Orthorhombic Y4Fe13B4 from first principles

The starting structure is that of Tb4Ni13C4 (Cmmm), with Ni replaced by Fe, Tb replaced by Y, and C replaced by B.

Method
VASP relaxed the atoms and the lattice in PBE, with PBE PAW potentials (B, Fe_pv, Y_sv), a 520 eV cutoff, Gaussian smearing of 0.1 eV and 3×3×7 k-points along the computed cell's own vectors. The spins are collinear and spin–orbit coupling is left out, so no moment has an orbital part. An atom's moment is the part within a sphere round it, so the atoms' moments needn't add up to the cell's. In a test, such moments on V to Ni lay typically 0.2 to 0.4 μB from measured ordered moments. In a test, a search of spin orders like the one below ended with antiparallel spins for three in four known antiferromagnets, and with parallel ones for seven in eight ferromagnets.

Computing times, on virtual CPUs of a shared Intel Xeon server
Method | k-points | Work | Runs | Total CPU time
PBE (VASP) | 3×3×7 | 1 cell of 21 atoms, relaxed | 5 | 14 h
A total includes any relaxation, mostly from another method's geometry, and further runs for band edges, spin states, other properties or references, whose cells and meshes can differ.

The PBE formation energy is against the pure elements, each relaxed by the same method, and has no fitted corrections. In a test on known compounds, such values lay typically 0.05 eV per atom from measured enthalpies, and over 0.18 in one case of ten. It doesn't show whether the crystal is stable against other compounds.

Structure
The crystal is orthorhombic (Cmmm). Its 21-atom cell in JSON:
{"lattice_angstrom": [[6.127, -6.1258, 0.0], [6.127, 6.1258, 0.0], [0.0, 0.0, 3.9623]], "species": ["B", "B", "B", "B", "Fe", "Fe", "Fe", "Fe", "Fe", "Fe", "Fe", "Fe", "Fe", "Fe", "Fe", "Fe", "Fe", "Y", "Y", "Y", "Y"], "fractional": [[0.4343, 0.5657, 0.0], [0.5657, 0.4343, 0.0], [0.5, 0.0, 0.0], [0.0, 0.5, 0.0], [0.5, 0.0, 0.5], [0.0, 0.5, 0.5], [0.0, 0.0, 0.0], [0.4176, 0.7936, 0.0], [0.5824, 0.2064, 0.0], [0.2064, 0.5824, 0.0], [0.7936, 0.4176, 0.0], [0.717, 0.9209, 0.0], [0.283, 0.0791, 0.0], [0.0791, 0.283, 0.0], [0.9209, 0.717, 0.0], [0.8779, 0.8779, 0.5], [0.1221, 0.1221, 0.5], [0.8031, 0.1969, 0.5], [0.1969, 0.8031, 0.5], [0.6419, 0.6419, 0.5], [0.3581, 0.3581, 0.5]]}

Spin moments in μB, in the same order of atoms:
PBE: −0.04 −0.04 −0.17 −0.17 2.28 2.28 2.43 1.75 1.75 1.75 1.75 2.23 2.23 2.23 2.23 2.30 2.30 −0.33 −0.33 −0.23 −0.23

Results
Property | Method and value
Net spin moment of the 21-atom cell | PBE gives 25.24 μB
Formation energy | PBE gives −0.013 eV/atom
Volume | PBE gives 14.16 Å³ per atom

In PBE the state given has parallel spins, and no gap or one of under 0.1 eV. Its spins started with sizes of 3 μB on Fe. The crystal was first relaxed from a start with parallel spins, and two other patterns of signs were then tried at that geometry. The first state is the one given. The nearest other had antiparallel spins that don't cancel, with a net moment of 13.50 μB for this cell, and lay 88 meV per atom of Fe above it. An order that wasn't tried may lie lower. The relaxation kept the symmetry of the atoms and their starting spins. Any distortions of under 0.02 Å were then averaged out.